Relaxed structures: Cu2CdGeS2Se2

In Cu2CdGeS2Se2, one Cd atom in 4 was replaced by Zn, Ga or Hg. All runs used one cell of 32 atoms, in which the atoms and the lattice relaxed.

Cu2CdGeS2Se2 (C2), relaxed in r2SCAN:
{"group": "C2", "cell": {"a": 12.089, "b": 5.629, "c": 5.641, "beta": 117.06}, "sites": [["Cd", "2a", 0, 0.4951, 0], ["Cu", "4c", 0.2496, 0.4989, 0.7202], ["Ge", "2b", 0, 0.0144, 0.5], ["S", "4c", 0.1312, 0.2335, 0.4018], ["Se", "4c", 0.1381, 0.7767, 0.8661]]}

Cu2CdGeS2Se2 (C2), relaxed in r2SCAN+rVV10:
{"group": "C2", "cell": {"a": 12.022, "b": 5.607, "c": 5.618, "beta": 117.12}, "sites": [["Cd", "2a", 0, 0.4958, 0], ["Cu", "4c", 0.2496, 0.4984, 0.7203], ["Ge", "2b", 0, 0.0146, 0.5], ["S", "4c", 0.1314, 0.2337, 0.4013], ["Se", "4c", 0.1387, 0.7765, 0.8665]]}

Zn substituting for Cd in Cu2CdGeS2Se2 (C2), 1 in 4, relaxed in r2SCAN:
32
Lattice="2.5316 5.5743 -4.98 2.5316 -5.5743 -4.98 -12.1133 0 -0.032" pbc="T T T"
Cu -4.69 0.02 -8.607
S -0.478 -1.423 -8.082
S -6.445 1.321 -7.982
Ge -2.287 -2.707 -7.505
Ge -8.284 0.08 -7.486
S -4.117 -1.484 -7.007
S 1.977 1.297 -6.987
Cu -5.841 -2.827 -6.362
Cu 0.201 -0.019 -6.437
Cu -5.817 2.822 -6.396
Se -7.586 4.336 -5.686
Se -1.636 -4.106 -5.649
Se -7.549 -1.256 -5.641
Se -1.5 1.533 -5.646
Cd 2.532 -2.813 -4.98
Cd -3.525 -0.031 -4.996
Cd 2.532 2.756 -4.98
Zn -3.525 5.528 -4.996
Se 0.499 -1.256 -4.351
Se -5.414 -4.106 -4.343
Se -5.55 1.533 -4.346
Se 0.536 4.336 -4.306
Cu -1.209 -2.827 -3.63
Cu -7.251 -0.019 -3.555
Cu -1.233 2.822 -3.596
S -2.933 -1.484 -2.985
S -9.027 1.297 -3.005
Ge -4.763 -2.707 -2.487
Ge 1.234 0.08 -2.506
S -0.605 1.321 -2.01
S -6.572 -1.423 -1.91
Cu -2.359 0.02 -1.385

Zn substituting for Cd in Cu2CdGeS2Se2 (C2), 1 in 4, relaxed in PBEsol:
32
Lattice="2.5178 5.533 -4.9475 2.5178 -5.533 -4.9475 -12.0367 0 -0.0266" pbc="T T T"
Cu -4.659 0.011 -8.548
S -0.446 -1.403 -8.033
S -6.377 1.324 -7.936
Ge -2.268 -2.68 -7.449
Ge -8.227 0.088 -7.433
S -4.111 -1.461 -6.947
S 1.944 1.3 -6.934
Cu 0.207 -0.026 -6.392
Cu -5.797 -2.812 -6.314
Cu -5.776 2.79 -6.347
Se -1.608 -4.089 -5.596
Se -7.481 -1.256 -5.586
Se -1.468 1.51 -5.597
Se -7.517 4.292 -5.63
Cd -3.501 -0.018 -4.961
Zn -3.501 5.488 -4.961
Cd 2.518 -2.78 -4.948
Cd 2.518 2.744 -4.948
Se -5.393 -4.089 -4.325
Se 0.479 -1.256 -4.336
Se -5.533 1.51 -4.324
Se 0.516 4.292 -4.292
Cu -1.204 -2.812 -3.607
Cu -1.225 2.79 -3.575
Cu -7.208 -0.026 -3.53
S -2.891 -1.461 -2.975
S -8.945 1.3 -2.987
Ge -4.733 -2.68 -2.473
Ge 1.226 0.088 -2.488
S -0.624 1.324 -1.986
S -6.555 -1.403 -1.889
Cu -2.342 0.011 -1.374

Zn substituting for Cd in Cu2CdGeS2Se2 (C2), 1 in 4, relaxed in HSE06:
32
Lattice="2.5394 5.5952 -4.9994 2.5394 -5.5952 -4.9994 -12.1976 0 -0.0563" pbc="T T T"
Cu -4.741 0.02 -8.663
S -0.526 -1.444 -8.12
S -6.544 1.316 -8.044
Ge -2.318 -2.721 -7.546
Ge -8.361 0.077 -7.542
S -4.127 -1.495 -7.038
S 2.008 1.296 -7.008
Cu 0.191 -0.019 -6.459
Cu -5.899 -2.834 -6.403
Cu -5.879 2.83 -6.435
Se -1.667 -4.106 -5.701
Se -7.636 -1.251 -5.707
Se -1.538 1.544 -5.693
Se -7.666 4.358 -5.744
Cd 2.539 -2.82 -4.999
Cd -3.559 -0.027 -5.028
Cd 2.539 2.77 -4.999
Zn -3.559 5.551 -5.028
Se -5.451 -4.106 -4.354
Se -5.581 1.544 -4.362
Se 0.517 -1.251 -4.348
Se 0.547 4.358 -4.311
Cu -1.22 -2.834 -3.652
Cu -7.31 -0.019 -3.596
Cu -1.24 2.83 -3.62
S -2.992 -1.495 -3.017
S -9.126 1.296 -3.047
Ge -4.801 -2.721 -2.509
Ge 1.242 0.077 -2.513
S -0.575 1.316 -2.011
S -6.593 -1.444 -1.935
Cu -2.378 0.02 -1.392

Ga substituting for Cd in Cu2CdGeS2Se2 (C2), 1 in 4, relaxed in r2SCAN:
32
Lattice="2.5503 5.6101 -5.0095 2.5503 -5.6101 -5.0095 -12.1084 0 0.0156" pbc="T T T"
Cu -4.655 0.005 -8.65
S -0.411 -1.376 -8.158
S -6.38 1.34 -7.981
Ge -2.266 -2.717 -7.524
Ge -8.216 0.078 -7.465
S -4.114 -1.486 -7.021
S 2.033 1.298 -7.016
Cu 0.24 0.002 -6.473
Cu -5.817 -2.859 -6.38
Cu -5.808 2.865 -6.379
Se -1.466 1.538 -5.655
Se -7.594 4.361 -5.693
Se -1.63 -4.186 -5.614
Se -7.511 -1.282 -5.604
Cd 2.55 -2.841 -5.01
Cd -3.504 -0.03 -5.002
Cd 2.55 2.76 -5.01
Ga -3.504 5.569 -5.002
Se -5.378 -4.186 -4.39
Se 0.503 -1.282 -4.399
Se -5.542 1.538 -4.349
Se 0.586 4.361 -4.31
Cu -1.191 -2.859 -3.624
Cu -1.2 2.865 -3.625
Cu -7.247 0.002 -3.531
S -2.894 -1.486 -2.983
S -9.04 1.298 -2.987
Ge -4.742 -2.717 -2.479
Ge 1.209 0.078 -2.539
S -0.628 1.34 -2.022
S -6.597 -1.376 -1.845
Cu -2.352 0.005 -1.353

Ga substituting for Cd in Cu2CdGeS2Se2 (C2), 1 in 4, relaxed in PBEsol:
32
Lattice="2.533 5.5701 -4.9764 2.533 -5.5701 -4.9764 -12.0269 0 0.0151" pbc="T T T"
Cu -4.627 0.001 -8.591
S -0.385 -1.367 -8.093
S -6.314 1.345 -7.937
Ge -2.25 -2.695 -7.473
Ge -8.162 0.081 -7.419
S -4.108 -1.464 -6.968
S 1.993 1.301 -6.967
Cu 0.236 0.003 -6.424
Cu -5.778 -2.837 -6.337
Cu -5.769 2.837 -6.336
Se -1.596 -4.158 -5.567
Se -7.447 -1.283 -5.551
Se -1.446 1.515 -5.601
Se -7.525 4.317 -5.636
Cd 2.533 -2.815 -4.976
Cd -3.48 -0.029 -4.969
Cd 2.533 2.741 -4.976
Ga -3.48 5.527 -4.969
Se -5.365 -4.158 -4.371
Se 0.486 -1.283 -4.387
Se -5.515 1.515 -4.337
Se 0.564 4.317 -4.301
Cu -1.183 -2.837 -3.601
Cu -1.192 2.837 -3.602
Cu -7.197 0.003 -3.513
S -2.853 -1.464 -2.97
S -8.953 1.301 -2.97
Ge -4.711 -2.695 -2.465
Ge 1.201 0.081 -2.519
S -0.647 1.345 -2
S -6.576 -1.367 -1.845
Cu -2.334 0.001 -1.346

Ga substituting for Cd in Cu2CdGeS2Se2 (C2), 1 in 4, relaxed in HSE06:
32
Lattice="2.5559 5.6251 -5.0235 2.5559 -5.6251 -5.0235 -12.1958 0 -0.0152" pbc="T T T"
Cu -4.712 0.005 -8.696
S -0.475 -1.397 -8.199
S -6.489 1.334 -8.041
Ge -2.298 -2.731 -7.561
Ge -8.301 0.076 -7.52
S -4.122 -1.499 -7.048
S 2.061 1.298 -7.029
Cu 0.228 0.004 -6.498
Cu -5.88 -2.865 -6.417
Cu -5.872 2.869 -6.415
Se -7.675 4.383 -5.751
Se -1.677 -4.187 -5.665
Se -7.6 -1.271 -5.672
Se -1.51 1.545 -5.7
Cd 2.556 -2.839 -5.023
Cd -3.542 -0.027 -5.031
Cd 2.556 2.778 -5.023
Ga -3.542 5.583 -5.031
Se -5.407 -4.187 -4.397
Se 0.516 -1.271 -4.39
Se -5.574 1.545 -4.362
Se 0.591 4.383 -4.312
Cu -1.204 -2.865 -3.645
Cu -7.312 0.004 -3.564
Cu -1.211 2.869 -3.647
S -2.962 -1.499 -3.014
S -9.145 1.298 -3.033
Ge -4.786 -2.731 -2.501
Ge 1.217 0.076 -2.542
S -0.595 1.334 -2.021
S -6.609 -1.397 -1.863
Cu -2.372 0.005 -1.366

Hg substituting for Cd in Cu2CdGeS2Se2 (C2), 1 in 4, relaxed in r2SCAN:
32
Lattice="2.5547 5.632 -5.0329 2.5547 -5.632 -5.0329 -12.0937 0 0.0337" pbc="T T T"
Cu -4.675 -0.008 -8.63
S -0.364 -1.508 -8.021
S -6.429 1.312 -8.016
Ge 3.826 0.08 -7.553
Ge -2.211 -2.732 -7.536
S 1.99 1.314 -7.051
S -4.05 -1.502 -7.032
Cu -5.808 -2.819 -6.416
Cu 0.241 -0.011 -6.429
Cu -5.807 2.804 -6.419
Se -1.458 -4.064 -5.697
Se -7.529 -1.257 -5.682
Se -1.48 1.557 -5.696
Se -7.524 4.371 -5.676
Cd 2.555 -2.843 -5.033
Cd -3.492 -0.026 -5.016
Cd 2.555 2.788 -5.033
Hg -3.492 5.63 -5.016
Se 0.545 -1.257 -4.35
Se 0.54 4.371 -4.356
Se -5.527 -4.064 -4.335
Se -5.504 1.557 -4.336
Cu -1.176 -2.819 -3.616
Cu -7.225 -0.011 -3.603
Cu -1.177 2.804 -3.613
S -2.934 -1.502 -3
S -8.975 1.314 -2.981
Ge -4.773 -2.732 -2.496
Ge -10.81 0.08 -2.479
S -6.62 -1.508 -2.011
S -0.556 1.312 -2.016
Cu -2.309 -0.008 -1.402

Hg substituting for Cd in Cu2CdGeS2Se2 (C2), 1 in 4, relaxed in PBEsol:
32
Lattice="2.5395 5.5867 -4.995 2.5395 -5.5867 -4.995 -12.0292 0 0.0297" pbc="T T T"
Cu -4.656 -0.017 -8.571
S -0.341 -1.482 -7.971
S -6.371 1.314 -7.967
Ge -2.2 -2.702 -7.48
Ge 3.804 0.087 -7.495
S -4.055 -1.478 -6.973
S 1.953 1.317 -6.989
Cu -5.775 -2.804 -6.368
Cu 0.242 -0.017 -6.377
Cu -5.775 2.775 -6.37
Se -1.435 -4.045 -5.64
Se -7.473 -1.261 -5.627
Se -1.457 1.532 -5.64
Se -7.468 4.323 -5.622
Hg -3.475 -5.584 -4.98
Cd 2.54 -2.813 -4.995
Cd -3.475 -0.017 -4.98
Cd 2.54 2.775 -4.995
Se -5.516 -4.045 -4.32
Se 0.523 -1.261 -4.333
Se -5.494 1.532 -4.32
Se 0.518 4.323 -4.339
Cu -1.175 -2.804 -3.592
Cu -7.192 -0.017 -3.583
Cu -1.175 2.775 -3.591
S -2.895 -1.478 -2.987
S -8.903 1.317 -2.971
Ge -4.75 -2.702 -2.48
Ge -10.754 0.087 -2.465
S -6.609 -1.482 -1.99
S -0.579 1.314 -1.993
Cu -2.294 -0.017 -1.389

Hg substituting for Cd in Cu2CdGeS2Se2 (C2), 1 in 4, relaxed in r2SCAN+rVV10:
32
Lattice="2.5453 5.6106 -5.0117 2.5453 -5.6106 -5.0117 -12.026 0 0.0453" pbc="T T T"
Cu -4.642 -0.012 -8.586
S -0.352 -1.5 -7.986
S -6.382 1.309 -7.974
Ge -2.191 -2.72 -7.499
Ge 3.812 0.081 -7.521
S -4.024 -1.495 -6.993
S 1.983 1.311 -7.017
Cu -5.768 -2.811 -6.379
Cu 0.247 -0.014 -6.398
Cu -5.767 2.791 -6.382
Se -1.438 -4.05 -5.667
Se -1.461 1.549 -5.666
Se -7.476 -1.253 -5.646
Se -7.47 4.353 -5.64
Hg -3.468 -5.608 -4.989
Cd 2.545 -2.828 -5.012
Cd -3.468 -0.022 -4.989
Cd 2.545 2.781 -5.012
Se -5.497 -4.05 -4.311
Se 0.541 -1.253 -4.332
Se -5.475 1.549 -4.312
Se 0.535 4.353 -4.339
Cu -1.167 -2.811 -3.599
Cu -7.182 -0.014 -3.58
Cu -1.168 2.791 -3.597
S -2.911 -1.495 -2.985
S -8.918 1.311 -2.961
Ge -4.744 -2.72 -2.479
Ge -10.747 0.081 -2.457
S -6.584 -1.5 -1.992
S -0.554 1.309 -2.004
Cu -2.294 -0.012 -1.392

Hg substituting for Cd in Cu2CdGeS2Se2 (C2), 1 in 4, relaxed in HSE06:
32
Lattice="2.5611 5.6485 -5.0484 2.5611 -5.6485 -5.0484 -12.1786 0 0.006" pbc="T T T"
Cu -4.726 -0.01 -8.683
S -0.424 -1.516 -8.073
S -6.523 1.31 -8.072
Ge -2.246 -2.744 -7.575
Ge 3.838 0.076 -7.574
S -4.063 -1.515 -7.062
S 2.023 1.31 -7.067
Cu -5.868 -2.827 -6.454
Cu 0.225 -0.009 -6.453
Cu -5.865 2.816 -6.452
Se -1.504 -4.072 -5.743
Se -7.613 -1.255 -5.738
Se -1.521 1.567 -5.74
Se -7.61 4.391 -5.736
Hg -3.528 -5.641 -5.045
Cd 2.561 -2.851 -5.048
Cd -3.528 -0.024 -5.045
Cd 2.561 2.798 -5.048
Se 0.557 -1.255 -4.352
Se -5.535 1.567 -4.35
Se 0.553 4.391 -4.355
Se -5.552 -4.072 -4.348
Cu -1.189 -2.827 -3.637
Cu -7.281 -0.009 -3.638
Cu -1.192 2.816 -3.639
S -2.993 -1.515 -3.029
S -9.079 1.31 -3.024
Ge -4.811 -2.744 -2.516
Ge -10.895 0.076 -2.516
S -6.632 -1.516 -2.018
S -0.533 1.31 -2.018
Cu -2.331 -0.01 -1.408
